Relaxed structures: ErV2Ga4

Films of ErV2Ga4 with (101) faces were cut to different thicknesses. Each has the bulk's composition, and bare surfaces. The in-plane lattice was held at the bulk's, and all atoms relaxed.

ErV2Ga4 (I4/mmm), spin-polarized, relaxed in PBEsol (our DFT code):
{"group": "I4/mmm", "cell": {"a": 6.541, "c": 5.139}, "sites": [["Er", "2a", 0, 0, 0], ["Ga", "8h", 0.1979, 0.1979, 0.5], ["V", "4d", 0, 0.5, 0.25]]}

ErV2Ga4 (I4/mmm), spin-polarized, relaxed in r2SCAN (VASP):
{"group": "I4/mmm", "cell": {"a": 6.558, "c": 5.192}, "sites": [["Er", "2a", 0, 0, 0], ["Ga", "8h", 0.1967, 0.1967, 0.5], ["V", "4d", 0, 0.5, 0.25]]}

The (101) surface of ErV2Ga4 (I4/mmm), 4.0 Å film, spin-polarized, relaxed in PBEsol (our DFT code):
7
Lattice="5.2911 0 0 -1.2478 5.1418 0 0 0 15.4421" pbc="T T F"
Ga 0.193 1.559 6.424
Ga 2.574 4.586 6.424
V -0.137 4.268 6.899
Er 2.795 1.962 7.721
V -0.811 4.798 8.543
Ga 0.106 2.365 9.018
Ga 1.77 4.481 9.018

The (101) surface of ErV2Ga4 (I4/mmm), 4.0 Å film, spin-polarized, relaxed in r2SCAN (our DFT code):
7
Lattice="5.3098 -0.0082 0 -1.2602 5.1581 0 0 0 15.4421" pbc="T T F"
Ga 0.196 1.542 6.433
Ga 2.597 4.596 6.433
V -0.134 4.272 6.885
Er 2.802 1.964 7.721
V -0.832 4.821 8.557
Ga 0.099 2.393 9.009
Ga 1.747 4.49 9.009
